Computed properties of Zn4Zr2SiGeN8 (P1)

This crystal was modelled from Zn2SnGeN4 (Pc; itself made from ZnGeN2 by substitution) by replacing 50% of the Ge by Si in an ordered pattern, then replacing Sn by Zr.

How was it computed?
We optimised the atoms and lattice with plane-wave r2SCAN in VASP. We then ran the hybrid HSE06 (VASP) on the result. For comparison we relaxed it with PBE (VASP).

Computing times, on virtual CPUs of a shared server
Method | k-points | One run
r2SCAN (VASP) | 6×4×4 | not given
r2SCAN (GPAW) | 6×4×4 | 82 min on 8 CPUs
PBE (VASP) | 6×4×4 | not given
HSE06 (VASP) | 3×3×2 | not given
One run is the wall time to compute the 16-atom cell from scratch, at fixed geometry with those k-points, plus any analysis of its bands, orbitals and charges, which differs between methods.

Where are the atoms?
The crystal is triclinic (P1). Its primitive cell in POSCAR format:
Zn4Zr2SiGeN8
1.0
0.0003 -5.2472 -0.0138
5.7151 0.0017 -0.0002
0.0135 5.2531 6.53
N Zn Si Ge Zr
8 4 1 1 2
Direct
0.527 0.1804 0.1406
0.7655 0.3774 0.8766
0.5423 0.8126 0.6538
0.7639 0.641 0.3758
0.0023 0.173 0.6107
0.2036 0.6705 0.8721
0.989 0.8192 0.0951
0.229 0.325 0.3744
0.1185 0.1757 0.1206
0.126 0.8218 0.6265
0.3736 0.348 0.8754
0.373 0.6586 0.3758
0.8727 0.666 0.8743
0.8752 0.3338 0.375
0.6151 0.8329 0.1205
0.6273 0.1642 0.633

What is known of its stability?
At 0 K, the machine-learned potential PET-MAD-S 1.6+D3(BJ) finds no imaginary vibration in a supercell of 64 atoms.

What does the calculation predict?
Property | Method and value
Band gap (eV) | r2SCAN gives 2.74, HSE06 gives 3.61, PBE gives 2.24
Formation energy (eV/atom) | r2SCAN gives −0.869, PBE gives −0.655
Volume per atom (Å³) | r2SCAN gives 12.21, PBE gives 12.53
Harmonic-mean electron mass (m_e) | r2SCAN gives 0.385, PBE gives 0.388

In r2SCAN the gap is indirect; the conduction edge is mainly N s and Zn s.